Relaxed structures: Sr2InRh3O8

In Sr2InRh3O8, a fraction x of the Sr atoms was replaced by Ba. Every composition used one cell of 14 atoms with 2 of these sites, and the atoms and the lattice relaxed.

Sr2InRh3O8 (R3m), relaxed in PBEsol (our DFT code):
{"group": "R3m", "cell": {"a": 6.318, "c": 17.02}, "sites": [["In", "3a", 0, 0, 0.5197], ["O", "3a", 0, 0, 0.2104], ["O", "3a", 0, 0, 0.7719], ["O", "9b", 0.0023, 0.5011, 0.7674], ["O", "9b", 0.1816, 0.3632, 0.5583], ["Rh", "9b", 0.0047, 0.5024, 0.4927], ["Sr", "3a", 0, 0, 0.0005], ["Sr", "3a", 0, 0, 0.343]]}

Sr2InRh3O8 (R3m), relaxed in r2SCAN (our DFT code):
{"group": "R3m", "cell": {"a": 6.311, "c": 17.296}, "sites": [["In", "3a", 0, 0, 0.4823], ["O", "3a", 0, 0, 0.2284], ["O", "3a", 0, 0, 0.7886], ["O", "9b", 0.0266, 0.5133, 0.7744], ["O", "9b", 0.167, 0.334, 0.5661], ["Rh", "9b", 0.1692, 0.3383, 0.8403], ["Sr", "3a", 0, 0, 0], ["Sr", "3a", 0, 0, 0.6577]]}

Sr2InRh3O8 (R3m), relaxed in mBEEF (VASP):
{"group": "R3m", "cell": {"a": 6.314, "c": 17.405}, "sites": [["In", "3a", 0, 0, 0.4821], ["O", "3a", 0, 0, 0.2281], ["O", "3a", 0, 0, 0.7882], ["O", "9b", 0.027, 0.5135, 0.7749], ["O", "9b", 0.1677, 0.3354, 0.566], ["Rh", "9b", 0.1692, 0.3385, 0.8403], ["Sr", "3a", 0, 0, 0.0003], ["Sr", "3a", 0, 0, 0.6572]]}

Sr2InRh3O8 (R3m), relaxed in PBE0-1/3 (our DFT code):
{"group": "R3m", "cell": {"a": 6.242, "c": 17.315}, "sites": [["In", "3a", 0, 0, 0.5173], ["O", "3a", 0, 0, 0.2124], ["O", "3a", 0, 0, 0.7718], ["O", "9b", 0.0023, 0.5012, 0.7675], ["O", "9b", 0.1799, 0.3598, 0.5582], ["Rh", "9b", 0.005, 0.5025, 0.4932], ["Sr", "3a", 0, 0, 0.343], ["Sr", "3a", 0, 0, 0.9992]]}

BaSrInRh3O8 (R3m), relaxed in PBEsol (our DFT code):
{"group": "R3m", "cell": {"a": 6.338, "c": 17.575}, "sites": [["Ba", "3a", 0, 0, 0.9993], ["In", "3a", 0, 0, 0.4833], ["O", "3a", 0, 0, 0.2266], ["O", "3a", 0, 0, 0.7884], ["O", "9b", 0.0037, 0.5018, 0.2297], ["O", "9b", 0.028, 0.514, 0.7785], ["Rh", "9b", 0.169, 0.3379, 0.8404], ["Sr", "3a", 0, 0, 0.656]]}

BaSrInRh3O8 (R3m), relaxed in r2SCAN (our DFT code):
{"group": "R3m", "cell": {"a": 6.333, "c": 17.879}, "sites": [["Ba", "3a", 0, 0, 0], ["In", "3a", 0, 0, 0.5148], ["O", "3a", 0, 0, 0.2128], ["O", "3a", 0, 0, 0.7732], ["O", "9b", 0.1691, 0.3383, 0.1035], ["O", "9b", 0.179, 0.358, 0.5552], ["Rh", "9b", 0.0048, 0.5024, 0.4934], ["Sr", "3a", 0, 0, 0.3436]]}

BaSrInRh3O8 (R3m), relaxed in mBEEF (VASP):
{"group": "R3m", "cell": {"a": 6.333, "c": 17.961}, "sites": [["Ba", "3a", 0, 0, 0.9998], ["In", "3a", 0, 0, 0.5146], ["O", "3a", 0, 0, 0.2132], ["O", "3a", 0, 0, 0.7734], ["O", "9b", 0.1682, 0.3364, 0.1033], ["O", "9b", 0.1793, 0.3585, 0.5551], ["Rh", "9b", 0.0053, 0.5026, 0.4935], ["Sr", "3a", 0, 0, 0.3439]]}

BaSrInRh3O8 (R3m), relaxed in PBE0-1/3 (our DFT code):
{"group": "R3m", "cell": {"a": 6.265, "c": 17.872}, "sites": [["Ba", "3a", 0, 0, 0.9991], ["In", "3a", 0, 0, 0.5144], ["O", "3a", 0, 0, 0.2138], ["O", "3a", 0, 0, 0.7735], ["O", "9b", 0.1681, 0.3361, 0.1036], ["O", "9b", 0.179, 0.358, 0.5547], ["Rh", "9b", 0.0048, 0.5024, 0.4935], ["Sr", "3a", 0, 0, 0.3442]]}

Ba2InRh3O8 (R3m), unstable to distortion according to a learned potential, relaxed in PBEsol (our DFT code):
{"group": "R3m", "cell": {"a": 6.356, "c": 17.94}, "sites": [["Ba", "3a", 0, 0, 0.6602], ["Ba", "3a", 0, 0, 0.9997], ["In", "3a", 0, 0, 0.4847], ["O", "3a", 0, 0, 0.224], ["O", "3a", 0, 0, 0.7922], ["O", "9b", 0.0273, 0.5136, 0.7787], ["O", "9b", 0.1677, 0.3355, 0.5612], ["Rh", "9b", 0.1688, 0.3376, 0.8397]]}

Ba2InRh3O8 (R3m), unstable to distortion according to a learned potential, relaxed in r2SCAN (our DFT code):
{"group": "R3m", "cell": {"a": 6.35, "c": 18.27}, "sites": [["Ba", "3a", 0, 0, 0.3392], ["Ba", "3a", 0, 0, 0.9998], ["In", "3a", 0, 0, 0.5136], ["O", "3a", 0, 0, 0.2089], ["O", "3a", 0, 0, 0.7756], ["O", "9b", 0.0008, 0.5004, 0.7721], ["O", "9b", 0.1786, 0.3572, 0.5552], ["Rh", "9b", 0.0045, 0.5023, 0.4939]]}

Ba2InRh3O8 (R3m), unstable to distortion according to a learned potential, relaxed in mBEEF (VASP):
{"group": "R3m", "cell": {"a": 6.349, "c": 18.31}, "sites": [["Ba", "3a", 0, 0, 0.0004], ["Ba", "3a", 0, 0, 0.6604], ["In", "3a", 0, 0, 0.4867], ["O", "3a", 0, 0, 0.2245], ["O", "3a", 0, 0, 0.79], ["O", "9b", 0.0244, 0.5122, 0.7783], ["O", "9b", 0.1677, 0.3353, 0.5615], ["Rh", "9b", 0.1692, 0.3384, 0.8393]]}

Ba2InRh3O8 (R3m), unstable to distortion according to a learned potential, relaxed in PBE0-1/3 (our DFT code):
{"group": "R3m", "cell": {"a": 6.28, "c": 18.264}, "sites": [["Ba", "3a", 0, 0, 0.3402], ["Ba", "3a", 0, 0, 0.9988], ["In", "3a", 0, 0, 0.5133], ["O", "3a", 0, 0, 0.2101], ["O", "3a", 0, 0, 0.7757], ["O", "9b", 0.0026, 0.5013, 0.7722], ["O", "9b", 0.1786, 0.3571, 0.5546], ["Rh", "9b", 0.0046, 0.5023, 0.4941]]}
